Computed properties of Ti4CoNi3 (Amm2)

This crystal was modelled from TiCo (Cmcm) by replacing 75% of the Co by Ni in an ordered pattern.

The geometry is from r2SCAN (our DFT code, 500 eV cutoff) under symmetry constraints. Single-point runs followed with the hybrid HSE06 (our DFT code). Values from PBEsol (our DFT code) and the machine-learned potential SevenNet-0 follow a separate relaxation.

Computing times, on virtual CPUs of a shared AMD EPYC server
Method | k-points | One run
r2SCAN (our DFT code) | 12×9×12 | 4 min on 1 CPU
r2SCAN (VASP) | 12×9×12 | not given
PBEsol (our DFT code) | 12×9×12 | 3 min on 1 CPU
r2SCAN+rVV10 (our DFT code) | 12×9×12 | 2.5 min on 1 CPU
HSE06 (our DFT code) | 10×7×10 | 77 s on 12 CPUs
HSEsol (our DFT code) | 10×7×10 | 79 s on 12 CPUs
SevenNet-0 | n/a | under 1 s on 1 CPU
One run is the wall time to compute the 8-atom cell from scratch, at fixed geometry with those k-points, plus any analysis of its bands, orbitals and charges, which differs between methods.

A machine-learned potential finds that this structure, once disturbed, distorts and gains at least 17 meV per atom. The properties listed below are for a state with no moment on Co or Ni. HSE06 tends to make a metal's bands too wide and its moments too large, so a GGA is often nearer to measurement. The density of states is a broadened average over interpolated bands, and can be 20% or more from the value at the Fermi level itself.

The crystal is orthorhombic (Amm2). Its primitive cell in POSCAR format:
Ti4CoNi3
1.0
2.8288 0 0
0 0 4.069
1.4144 -9.251 0
Ti Ni Co
4 3 1
Direct
0.0564 0.75 0.8873
0.946 0.25 0.1079
0.8044 0.75 0.3911
0.1939 0.25 0.6123
0.4187 0.75 0.1627
0.6692 0.75 0.6615
0.333 0.25 0.334
0.5784 0.25 0.8432

Formation energy (eV/atom): r2SCAN gives −0.360, PBEsol gives −0.400, SevenNet-0 gives −0.435
Volume per atom (Å³): r2SCAN gives 13.31, PBEsol gives 13.04, SevenNet-0 gives 13.56
Density of states within 0.4 eV of E_F (states/eV per atom): r2SCAN gives 0.81, HSE06 gives 0.46, PBEsol gives 0.95

It has no band gap in r2SCAN. It has none in HSE06 or HSEsol either.

At 0 K, PBEsol finds it unstable, with imaginary vibration at the zone centre (down to 44i cm⁻¹).